Computed properties of SnGe3Se2Te2 (Cm)

The starting structure is that of GeTe (R3m), with 1/2 of the Te replaced by Se and 1/4 of the Ge replaced by Sn in one ordered arrangement.

Method
Structure relaxed by PBEsol in our DFT code. Also run on that structure: the hybrid HSE06@PBE (GPAW) and r2SCAN (our DFT code). Relaxed separately: the machine-learned potential PET-OMat-S.

Computing times, on virtual CPUs of a shared Intel Xeon (Granite Rapids) server
Method | k-points | One run
PBEsol (our DFT code) | 6×6×3 | 78 s on 2 CPUs
r2SCAN (our DFT code) | 6×6×3 | 2.6 min on 1 CPU
HSE06@PBE (GPAW) | 4×4×2 | not given
PET-OMat-S | n/a | under 1 s on 1 CPU
One run is the wall time to compute the 8-atom cell from scratch, at fixed geometry with those k-points, plus any analysis of its bands, orbitals and charges, which differs between methods.

Spin-orbit coupling is left out of the properties listed below, though the crystal holds Te.

Structure
The crystal is monoclinic (Cm). Its primitive cell in POSCAR format:
SnGe3Se2Te2
1.0
6.7886 -2.0615 0.1656
6.7886 2.0615 0.1656
-1.5074 0 7.1523
Ge Se Sn Te
3 2 1 2
Direct
0.9943 0.9943 0.0092
0.7631 0.7631 0.2532
0.4965 0.4965 0.4927
0.8813 0.8813 0.5779
0.3798 0.3798 0.1117
0.2618 0.2618 0.7543
0.6162 0.6162 0.8525
0.1279 0.1279 0.3434

Sn has 3 Se at 2.80 to 3.05 and 3 Te at 3.03 to 3.22 Å; Ge has 3 Se at 2.61 to 3.24 and 3 Te at 2.77 to 3.23 Å.

Properties
Property | Method and value
Band gap (eV) | PBEsol gives 0.32, HSE06@PBE gives 0.58, r2SCAN gives 0.48
Formation energy (eV/atom) | PBEsol gives −0.206, PET-OMat-S gives −0.202
Volume per atom (Å³) | PBEsol gives 25.15, PET-OMat-S gives 27.39
Bulk modulus (GPa) | PET-OMat-S gives 31
Harmonic-mean electron mass (m_e) | PBEsol gives 0.359

In PBEsol the gap is nearly direct. In GPAW, PBEsol gives a harmonic-mean electron mass of 0.390 m_e.

Stability
At 0 K, PET-OMat-S finds no imaginary vibration in a supercell of 64 atoms.